Orthorhombic ZrW3Si8 from first principles

ZrW3Si8 was built from ZrTi3Si8 (Amm2; itself made from TiSi2 by substitution) by replacing Ti by W.

Method
We optimised the atoms and lattice with plane-wave r2SCAN in VASP, keeping the symmetry. For comparison we relaxed it with PBE (VASP).

Computing times, on virtual CPUs of a shared server
Method | k-points | One run
r2SCAN (VASP) | 9×9×5 | not given
r2SCAN (GPAW) | 9×9×5 | 6.2 min on 8 CPUs
PBE (VASP) | 9×9×5 | not given
MS2 (GPAW) | 9×9×5 | 5.6 min on 8 CPUs
One run is the wall time to compute the 12-atom cell from scratch, at fixed geometry with those k-points, plus any analysis of its bands, orbitals and charges, which differs between methods.

The cell's proportions changed by 25% as it relaxed. The density of states is a broadened average over interpolated bands, and can be 20% or more from the value at the Fermi level itself.

Structure
The crystal is orthorhombic (Amm2). Its primitive cell in POSCAR format:
ZrW3Si8
1.0
0 3.3822 0
0 1.6911 6.5117
7.9924 0 0
Si W Zr
8 3 1
Direct
0.5572 0.8857 0.5
0.4489 0.1022 0.7475
0.2523 0.4955 0.5
0.7528 0.4943 0.7443
0.5743 0.8514 0
0.4489 0.1022 0.2525
0.2154 0.5692 0
0.7528 0.4943 0.2557
0.898 0.204 0.5
0.1028 0.7944 0.7117
0.1028 0.7944 0.2883
0.8938 0.2124 0

Properties
Property | Method and value
Formation energy (eV/atom) | r2SCAN gives −0.054, PBE gives −0.116
Volume per atom (Å³) | r2SCAN gives 14.67, PBE gives 14.85
Density of states within 0.4 eV of E_F (states/eV per atom) | r2SCAN gives 0.40, PBE gives 0.44

It has no band gap in r2SCAN. The machine-learned potential SevenNet-l3i5 has no result, as it relaxes the crystal to another structure.